Relaxed structures: Si3Se4

A uniaxial stress strained Si3Se4 along [010]. Positive strain is tensile. The atoms and the rest of the lattice relaxed, so that the only stress is the imposed one.

Si3Se4 (Pbam), relaxed in r2SCAN (our DFT code) (doubtful: the cells may differ in a second way, such as a distortion that only some of them made, so their differences needn't come from the stated change):
{"group": "Pbam", "cell": {"a": 8.225, "b": 11.073, "c": 3.567}, "sites": [["Se", "4g", 0.0058, 0.7642, 0], ["Se", "4h", 0.2169, 0.9938, 0.5], ["Si", "2a", 0, 0, 0], ["Si", "4h", 0.2074, 0.7758, 0.5]]}

Si3Se4 (Pbam), relaxed in PBEsol (VASP) (doubtful: it relaxed to a cell whose proportions differ from the given one's by over 8%):
{"group": "Pbam", "cell": {"a": 7.583, "b": 10.489, "c": 3.603}, "sites": [["Se", "4g", 0.0024, 0.752, 0], ["Se", "4h", 0.235, 0.9956, 0.5], ["Si", "2a", 0, 0, 0], ["Si", "4h", 0.2362, 0.7594, 0.5]]}

Si3Se4 (Pbam), relaxed in LDA (our DFT code) (doubtful: it relaxed to a cell whose proportions differ from the given one's by over 8%):
{"group": "Pbam", "cell": {"a": 7.512, "b": 10.404, "c": 3.583}, "sites": [["Se", "4g", 0.0033, 0.7514, 0], ["Se", "4h", 0.2361, 0.9961, 0.5], ["Si", "2a", 0, 0, 0], ["Si", "4h", 0.2383, 0.7587, 0.5]]}

Si3Se4 (Pbam), relaxed in vdW-DF3-opt1 (Quantum ESPRESSO) (doubtful: it relaxed to a cell whose proportions differ from the given one's by over 8%):
{"group": "Pbam", "cell": {"a": 7.666, "b": 10.575, "c": 3.631}, "sites": [["Se", "4g", 0.0043, 0.7516, 0], ["Se", "4h", 0.2353, 0.9949, 0.5], ["Si", "2a", 0, 0, 0], ["Si", "4h", 0.2321, 0.7602, 0.5]]}

Si3Se4 (Pbam), -1.6% uniaxial strain along [010], relaxed in r2SCAN (our DFT code):
{"group": "Pbam", "cell": {"a": 7.997, "b": 10.504, "c": 3.618}, "sites": [["Se", "4g", 0.0103, 0.7526, 0], ["Se", "4h", 0.2229, 0.9963, 0.5], ["Si", "2a", 0, 0, 0], ["Si", "4h", 0.219, 0.7626, 0.5]]}

Si3Se4 (Pbam), -1.6% uniaxial strain along [010], relaxed in PBEsol (VASP):
{"group": "Pbam", "cell": {"a": 7.613, "b": 10.319, "c": 3.604}, "sites": [["Se", "4g", 0.0047, 0.7489, 0], ["Se", "4h", 0.2338, 0.997, 0.5], ["Si", "2a", 0, 0, 0], ["Si", "4h", 0.2368, 0.7565, 0.5]]}

Si3Se4 (Pbam), -0.8% uniaxial strain along [010], relaxed in r2SCAN (our DFT code):
{"group": "Pbam", "cell": {"a": 7.999, "b": 10.589, "c": 3.616}, "sites": [["Se", "4g", 0.009, 0.7543, 0], ["Se", "4h", 0.2228, 0.9956, 0.5], ["Si", "2a", 0, 0, 0], ["Si", "4h", 0.2178, 0.7639, 0.5]]}

Si3Se4 (Pbam), -0.8% uniaxial strain along [010], relaxed in PBEsol (VASP):
{"group": "Pbam", "cell": {"a": 7.591, "b": 10.403, "c": 3.603}, "sites": [["Se", "4g", 0.0032, 0.7504, 0], ["Se", "4h", 0.2347, 0.9964, 0.5], ["Si", "2a", 0, 0, 0], ["Si", "4h", 0.2373, 0.7579, 0.5]]}

Si3Se4 (Pbam), +0.8% uniaxial strain along [010], relaxed in r2SCAN (our DFT code):
{"group": "Pbam", "cell": {"a": 8.18, "b": 10.76, "c": 3.586}, "sites": [["Se", "4g", 0.0102, 0.7586, 0], ["Se", "4h", 0.2166, 0.9966, 0.5], ["Si", "2a", 0, 0, 0], ["Si", "4h", 0.2138, 0.7699, 0.5]]}

Si3Se4 (Pbam), +0.8% uniaxial strain along [010], relaxed in PBEsol (VASP) (doubtful: it relaxed to a cell whose proportions differ from the given one's by over 8%):
{"group": "Pbam", "cell": {"a": 7.572, "b": 10.57, "c": 3.602}, "sites": [["Se", "4g", 0.0011, 0.7534, 0], ["Se", "4h", 0.2355, 0.9948, 0.5], ["Si", "2a", 0, 0, 0], ["Si", "4h", 0.2354, 0.7607, 0.5]]}

Si3Se4 (Pbam), +1.6% uniaxial strain along [010], relaxed in r2SCAN (our DFT code):
{"group": "Pbam", "cell": {"a": 8.193, "b": 10.845, "c": 3.604}, "sites": [["Se", "4g", 0.0018, 0.7626, 0], ["Se", "4h", 0.215, 0.9919, 0.5], ["Si", "2a", 0, 0, 0], ["Si", "4h", 0.2055, 0.7681, 0.5]]}

Si3Se4 (Pbam), +1.6% uniaxial strain along [010], relaxed in PBEsol (VASP) (doubtful: it relaxed to a cell whose proportions differ from the given one's by over 8%):
{"group": "Pbam", "cell": {"a": 7.563, "b": 10.654, "c": 3.601}, "sites": [["Se", "4g", 0.0002, 0.2451, 0], ["Se", "4h", 0.2359, 0.9939, 0.5], ["Si", "2a", 0, 0, 0], ["Si", "4h", 0.2344, 0.7619, 0.5]]}

Si3Se4 (Pbam), +1.6% uniaxial strain along [010], relaxed in LDA (our DFT code) (doubtful: it relaxed to a cell whose proportions differ from the given one's by over 8%):
{"group": "Pbam", "cell": {"a": 7.484, "b": 10.566, "c": 3.581}, "sites": [["Se", "4g", 0.0007, 0.7541, 0], ["Se", "4h", 0.2372, 0.9944, 0.5], ["Si", "2a", 0, 0, 0], ["Si", "4h", 0.2372, 0.7614, 0.5]]}

Si3Se4 (Pbam), +1.6% uniaxial strain along [010], relaxed in vdW-DF3-opt1 (Quantum ESPRESSO):
{"group": "Pbam", "cell": {"a": 7.646, "b": 10.645, "c": 3.63}, "sites": [["Se", "4g", 0.0031, 0.7528, 0], ["Se", "4h", 0.236, 0.9943, 0.5], ["Si", "2a", 0, 0, 0], ["Si", "4h", 0.2327, 0.7615, 0.5]]}

Si3Se4 (Pbam), +1.6% uniaxial strain along [010], other dimensions held, relaxed in r2SCAN (our DFT code) (doubtful: a control may not isolate what it is meant to, or may not be quite as described):
{"group": "Pbam", "cell": {"a": 7.938, "b": 10.845, "c": 3.611}, "sites": [["Se", "4g", 0.0039, 0.7604, 0], ["Se", "4h", 0.2238, 0.9933, 0.5], ["Si", "2a", 0, 0, 0], ["Si", "4h", 0.2141, 0.7691, 0.5]]}

Si3Se4 (Pbam), +1.6% uniaxial strain along [010], other dimensions held, relaxed in PBEsol (VASP) (doubtful: a control may not isolate what it is meant to, or may not be quite as described):
{"group": "Pbam", "cell": {"a": 7.513, "b": 10.654, "c": 3.61}, "sites": [["Se", "4g", 0.0007, 0.245, 0], ["Se", "4h", 0.2373, 0.9938, 0.5], ["Si", "2a", 0, 0, 0], ["Si", "4h", 0.2359, 0.7619, 0.5]]}
